Relaxed structures: HgTe

Biaxial strain was applied to HgTe in the (001) plane. Positive strain is tensile. The atoms and the rest of the lattice relaxed, so that the only stress is the imposed one.

HgTe (F-43m), relaxed in SOGGA (VASP):
{"group": "F-43m", "cell": {"a": 6.486}, "sites": [["Hg", "4a", 0, 0, 0], ["Te", "4c", 0.25, 0.25, 0.25]]}

HgTe (F-43m), relaxed in rVV10 (Quantum ESPRESSO):
{"group": "F-43m", "cell": {"a": 6.69}, "sites": [["Hg", "4a", 0, 0, 0], ["Te", "4d", 0.25, 0.25, 0.75]]}

HgTe (F-43m), relaxed in CAM-B3LYP (VASP):
{"group": "F-43m", "cell": {"a": 6.562}, "sites": [["Hg", "4a", 0, 0, 0], ["Te", "4c", 0.25, 0.25, 0.25]]}

HgTe (F-43m), -2.4% biaxial strain in the (001) plane, relaxed in r2SCAN (VASP):
{"group": "I-4m2", "cell": {"a": 4.54, "c": 6.793}, "sites": [["Hg", "2a", 0, 0, 0], ["Te", "2d", 0, 0.5, 0.75]]}

HgTe (F-43m), -2.4% biaxial strain in the (001) plane, relaxed in PBEsol (VASP):
{"group": "I-4m2", "cell": {"a": 4.498, "c": 6.733}, "sites": [["Hg", "2a", 0, 0, 0], ["Te", "2d", 0, 0.5, 0.75]]}

HgTe (F-43m), -2.4% biaxial strain in the (001) plane, relaxed in SOGGA (VASP):
{"group": "I-4m2", "cell": {"a": 4.476, "c": 6.702}, "sites": [["Hg", "2a", 0, 0, 0], ["Te", "2d", 0, 0.5, 0.75]]}

HgTe (F-43m), -2.4% biaxial strain in the (001) plane, relaxed in rVV10 (Quantum ESPRESSO):
{"group": "I-4m2", "cell": {"a": 4.617, "c": 6.923}, "sites": [["Hg", "2a", 0, 0, 0], ["Te", "2d", 0, 0.5, 0.75]]}

HgTe (F-43m), -2.4% biaxial strain in the (001) plane, relaxed in LAK (VASP):
{"group": "I-4m2", "cell": {"a": 4.639, "c": 6.933}, "sites": [["Hg", "2a", 0, 0, 0], ["Te", "2d", 0, 0.5, 0.75]]}

HgTe (F-43m), -2.4% biaxial strain in the (001) plane, relaxed in CAM-B3LYP (VASP):
{"group": "I-4m2", "cell": {"a": 4.528, "c": 6.749}, "sites": [["Hg", "2a", 0, 0, 0], ["Te", "2d", 0, 0.5, 0.75]]}

HgTe (F-43m), -2.4% biaxial strain in the (001) plane, relaxed in WC (SIESTA):
{"group": "I-4m2", "cell": {"a": 4.507, "c": 6.757}, "sites": [["Hg", "2a", 0, 0, 0], ["Te", "2d", 0, 0.5, 0.75]]}

HgTe (F-43m), -1.2% biaxial strain in the (001) plane, relaxed in r2SCAN (VASP):
{"group": "I-4m2", "cell": {"a": 4.596, "c": 6.687}, "sites": [["Hg", "2a", 0, 0, 0], ["Te", "2d", 0, 0.5, 0.75]]}

HgTe (F-43m), -1.2% biaxial strain in the (001) plane, relaxed in PBEsol (VASP):
{"group": "I-4m2", "cell": {"a": 4.553, "c": 6.626}, "sites": [["Hg", "2a", 0, 0, 0], ["Te", "2d", 0, 0.5, 0.75]]}

HgTe (F-43m), -1.2% biaxial strain in the (001) plane, relaxed in SOGGA (VASP):
{"group": "I-4m2", "cell": {"a": 4.531, "c": 6.595}, "sites": [["Hg", "2a", 0, 0, 0], ["Te", "2d", 0, 0.5, 0.75]]}

HgTe (F-43m), -1.2% biaxial strain in the (001) plane, relaxed in rVV10 (Quantum ESPRESSO):
{"group": "I-4m2", "cell": {"a": 4.674, "c": 6.808}, "sites": [["Hg", "2a", 0, 0, 0], ["Te", "2d", 0, 0.5, 0.75]]}

HgTe (F-43m), -1.2% biaxial strain in the (001) plane, relaxed in LAK (VASP):
{"group": "I-4m2", "cell": {"a": 4.697, "c": 6.828}, "sites": [["Hg", "2a", 0, 0, 0], ["Te", "2d", 0, 0.5, 0.75]]}

HgTe (F-43m), -1.2% biaxial strain in the (001) plane, relaxed in CAM-B3LYP (VASP):
{"group": "I-4m2", "cell": {"a": 4.584, "c": 6.652}, "sites": [["Hg", "2a", 0, 0, 0], ["Te", "2d", 0, 0.5, 0.75]]}

HgTe (F-43m), -1.2% biaxial strain in the (001) plane, relaxed in WC (SIESTA):
{"group": "I-4m2", "cell": {"a": 4.563, "c": 6.643}, "sites": [["Hg", "2a", 0, 0, 0], ["Te", "2d", 0, 0.5, 0.75]]}

HgTe (F-43m), +1.2% biaxial strain in the (001) plane, relaxed in r2SCAN (VASP):
{"group": "I-4m2", "cell": {"a": 4.707, "c": 6.466}, "sites": [["Hg", "2a", 0, 0, 0], ["Te", "2d", 0, 0.5, 0.75]]}

HgTe (F-43m), +1.2% biaxial strain in the (001) plane, relaxed in PBEsol (VASP):
{"group": "I-4m2", "cell": {"a": 4.664, "c": 6.406}, "sites": [["Hg", "2a", 0, 0, 0], ["Te", "2d", 0, 0.5, 0.75]]}

HgTe (F-43m), +1.2% biaxial strain in the (001) plane, relaxed in SOGGA (VASP):
{"group": "I-4m2", "cell": {"a": 4.642, "c": 6.373}, "sites": [["Hg", "2a", 0, 0, 0], ["Te", "2c", 0, 0.5, 0.25]]}

HgTe (F-43m), +1.2% biaxial strain in the (001) plane, relaxed in rVV10 (Quantum ESPRESSO):
{"group": "I-4m2", "cell": {"a": 4.788, "c": 6.566}, "sites": [["Hg", "2a", 0, 0, 0], ["Te", "2d", 0, 0.5, 0.75]]}

HgTe (F-43m), +1.2% biaxial strain in the (001) plane, relaxed in LAK (VASP):
{"group": "I-4m2", "cell": {"a": 4.811, "c": 6.61}, "sites": [["Hg", "2a", 0, 0, 0], ["Te", "2d", 0, 0.5, 0.75]]}

HgTe (F-43m), +1.2% biaxial strain in the (001) plane, relaxed in CAM-B3LYP (VASP) (doubtful: the run may have ended in a false, metastable or unconverged electronic or spin state):
{"group": "I-4m2", "cell": {"a": 4.695, "c": 6.486}, "sites": [["Hg", "2a", 0, 0, 0], ["Te", "2d", 0, 0.5, 0.75]]}

HgTe (F-43m), +1.2% biaxial strain in the (001) plane, relaxed in WC (SIESTA):
{"group": "I-4m2", "cell": {"a": 4.673, "c": 6.42}, "sites": [["Hg", "2a", 0, 0, 0], ["Te", "2d", 0, 0.5, 0.75]]}

HgTe (F-43m), +2.4% biaxial strain in the (001) plane, relaxed in r2SCAN (VASP):
{"group": "I-4m2", "cell": {"a": 4.763, "c": 6.354}, "sites": [["Hg", "2a", 0, 0, 0], ["Te", "2c", 0, 0.5, 0.25]]}

HgTe (F-43m), +2.4% biaxial strain in the (001) plane, relaxed in PBEsol (VASP):
{"group": "I-4m2", "cell": {"a": 4.719, "c": 6.295}, "sites": [["Hg", "2a", 0, 0, 0], ["Te", "2d", 0, 0.5, 0.75]]}

HgTe (F-43m), +2.4% biaxial strain in the (001) plane, relaxed in SOGGA (VASP):
{"group": "I-4m2", "cell": {"a": 4.697, "c": 6.261}, "sites": [["Hg", "2a", 0, 0, 0], ["Te", "2c", 0, 0.5, 0.25]]}

HgTe (F-43m), +2.4% biaxial strain in the (001) plane, relaxed in rVV10 (Quantum ESPRESSO):
{"group": "I-4m2", "cell": {"a": 4.844, "c": 6.443}, "sites": [["Hg", "2a", 0, 0, 0], ["Te", "2c", 0, 0.5, 0.25]]}

HgTe (F-43m), +2.4% biaxial strain in the (001) plane, relaxed in LAK (VASP):
{"group": "I-4m2", "cell": {"a": 4.868, "c": 6.503}, "sites": [["Hg", "2a", 0, 0, 0], ["Te", "2d", 0, 0.5, 0.75]]}

HgTe (F-43m), +2.4% biaxial strain in the (001) plane, relaxed in CAM-B3LYP (VASP) (doubtful: the run may have ended in a false, metastable or unconverged electronic or spin state):
{"group": "I-4m2", "cell": {"a": 4.751, "c": 6.387}, "sites": [["Hg", "2a", 0, 0, 0], ["Te", "2d", 0, 0.5, 0.75]]}

HgTe (F-43m), +2.4% biaxial strain in the (001) plane, relaxed in WC (SIESTA):
{"group": "I-4m2", "cell": {"a": 4.729, "c": 6.311}, "sites": [["Hg", "2a", 0, 0, 0], ["Te", "2c", 0, 0.5, 0.25]]}

HgTe (F-43m), +2.4% biaxial strain in the (001) plane, other dimensions held, relaxed in r2SCAN (VASP):
{"group": "I-4m2", "cell": {"a": 4.763, "c": 6.578}, "sites": [["Hg", "2a", 0, 0, 0], ["Te", "2c", 0, 0.5, 0.25]]}

HgTe (F-43m), +2.4% biaxial strain in the (001) plane, other dimensions held, relaxed in PBEsol (VASP):
{"group": "I-4m2", "cell": {"a": 4.719, "c": 6.517}, "sites": [["Hg", "2a", 0, 0, 0], ["Te", "2d", 0, 0.5, 0.75]]}

HgTe (F-43m), +2.4% biaxial strain in the (001) plane, other dimensions held, relaxed in SOGGA (VASP):
{"group": "I-4m2", "cell": {"a": 4.697, "c": 6.486}, "sites": [["Hg", "2a", 0, 0, 0], ["Te", "2c", 0, 0.5, 0.25]]}

HgTe (F-43m), +2.4% biaxial strain in the (001) plane, other dimensions held, relaxed in rVV10 (Quantum ESPRESSO):
{"group": "I-4m2", "cell": {"a": 4.844, "c": 6.69}, "sites": [["Hg", "2a", 0, 0, 0], ["Te", "2c", 0, 0.5, 0.25]]}

HgTe (F-43m), +2.4% biaxial strain in the (001) plane, other dimensions held, relaxed in LAK (VASP):
{"group": "I-4m2", "cell": {"a": 4.868, "c": 6.723}, "sites": [["Hg", "2a", 0, 0, 0], ["Te", "2d", 0, 0.5, 0.75]]}

HgTe (F-43m), +2.4% biaxial strain in the (001) plane, other dimensions held, relaxed in CAM-B3LYP (VASP) (doubtful: the run may have ended in a false, metastable or unconverged electronic or spin state):
{"group": "I-4m2", "cell": {"a": 4.751, "c": 6.562}, "sites": [["Hg", "2a", 0, 0, 0], ["Te", "2d", 0, 0.5, 0.75]]}

HgTe (F-43m), +2.4% biaxial strain in the (001) plane, other dimensions held, relaxed in WC (SIESTA):
{"group": "I-4m2", "cell": {"a": 4.729, "c": 6.531}, "sites": [["Hg", "2a", 0, 0, 0], ["Te", "2c", 0, 0.5, 0.25]]}
